BaAl2HfO6 (R-3)

BaAl2HfO6 was derived from BaB2HfO6 (R-3) by replacing B by Al.

Method
VASP relaxed the cell in r2SCAN, with PBE PAW potentials (O, Al, Ba_sv_GW, Hf_pv), a 520 eV cutoff, Gaussian smearing of 0.02 eV. A copy was also relaxed with the hybrid HSE06 (VASP) and PBEsol (VASP).

Computing times, on virtual CPUs of a shared Intel Xeon server
Method | k-points | One run
r2SCAN (VASP) | 6×6×6 | 4.1 min on 1 CPU
PBEsol (VASP) | 6×6×6 | 2 min on 1 CPU
mBEEF (VASP) | 6×6×6 | 2.6 min on 2 CPUs
LC-ωPBE (VASP) | 3×3×3 | 4.6 min on 16 CPUs
HSE06 (VASP) | 3×3×3 | 3.2 min on 16 CPUs
One run is the wall time to compute the 10-atom cell from scratch, at fixed geometry with those k-points, plus any analysis of its bands, orbitals and charges, which differs between methods. Semilocal runs correct the energies, forces and stresses of LC-ωPBE (VASP) and HSE06 (VASP) for a coarse k-mesh, and a single run's time leaves them out.

An atom moved by 1.2 Å as the cell relaxed, so its bonds may not be those that it was built with. The HSE06 k-mesh is coarse, which can put its gap about 0.05 eV off.

Structure
data_BaAl2HfO6
_symmetry_space_group_name_H-M 'R-3'
_symmetry_Int_Tables_number 148
_cell_length_a 5.119
_cell_length_b 5.119
_cell_length_c 18.874
_cell_angle_alpha 90
_cell_angle_beta 90
_cell_angle_gamma 120
loop_
_atom_site_label
_atom_site_fract_x
_atom_site_fract_y
_atom_site_fract_z
Al1 0 0 0.1734
O1 0.329 0.0182 0.1134
Ba1 0 0 0
Hf1 0 0 0.5

Hf has 6 O at 2.07 Å.

Properties
Property | Method and value
Band gap (eV) | r2SCAN gives 4.53, HSE06 gives 5.62, PBEsol gives 4.14
Formation energy (eV/atom) | r2SCAN gives −3.419, HSE06 gives −3.266, PBEsol gives −3.206
Volume per atom (Å³) | r2SCAN gives 14.27, HSE06 gives 14.21, PBEsol gives 14.15
Mean static permittivity | PBEsol gives 13.3
Bulk modulus (GPa) | r2SCAN gives 118, PBEsol gives 115
Harmonic-mean electron mass (m_e) | r2SCAN gives 0.593, HSE06 gives 0.575, PBEsol gives 0.546

In r2SCAN the gap is indirect; the valence edge is mainly O p. LC-ωPBE typically makes a semiconductor's gap 4.5 eV too wide. The hybrid LC-ωPBE in the program VASP disagrees on the band gap, giving 11.03 eV.

Stability
At 0 K, PBEsol finds no imaginary vibration at the zone centre.